Crystal record: AuCoNi2Sn4 (P2/m)

AuCoNi2Sn4 was modelled from AuCu3Sn4 (P2/m; itself made from SnCu by substitution) by replacing Cu by Ni, then replacing 33.3% of the Ni by Co in an ordered pattern.

How was it computed?
We optimised the atoms and lattice with plane-wave PBEsol in GPAW, keeping the symmetry. We then ran r2SCAN (VASP) on the result. For comparison we relaxed it with the machine-learned potential PET-OMat-S.

Computing times, on virtual CPUs of a shared server
Method | k-points | One run
PBEsol (GPAW) | 7×9×5 | 3.6 min on 8 CPUs
r2SCAN (VASP) | 7×9×5 | not given
PET-OMat-S | n/a | under 1 s on 1 CPU
One run is the wall time to compute the 8-atom cell from scratch, at fixed geometry with those k-points, plus any analysis of its bands, orbitals and charges, which differs between methods.

The density of states is a broadened average over interpolated bands, and can be 20% or more from the value at the Fermi level itself. The properties listed below are for a state with no moment on Co or Ni.

What does the calculation predict?
Formation energy (eV/atom): PBEsol gives −0.243, PET-OMat-S gives −0.180
Volume per atom (Å³): PBEsol gives 17.92, PET-OMat-S gives 18.77
Bulk modulus (GPa): PET-OMat-S gives 102
Density of states within 0.4 eV of E_F (states/eV per atom): PBEsol gives 0.52, r2SCAN gives 0.47

It has no band gap in PBEsol, and the states at the Fermi level are mainly Ni d and Co d.

What is known of its stability?
At 0 K, PET-OMat-S finds no imaginary vibration in a supercell of 32 atoms. Its PBEsol energy of mixing from AuNi3Sn4 and AuCo3Sn4 in the P2/m structure is −13 meV/atom.

Where are the atoms?
The crystal is monoclinic (P2/m). Its primitive cell in POSCAR format:
AuCoNi2Sn4
1.0
0 5.1559 -0.0178
3.9717 0 0
0 0.0688 -6.9995
Co Ni Sn Au
1 2 4 1
Direct
0 0 0
0.5 0 0
0 0.5 0.5
0.781 0 0.6843
0.2436 0.5 0.8514
0.7564 0.5 0.1486
0.219 0 0.3157
0.5 0.5 0.5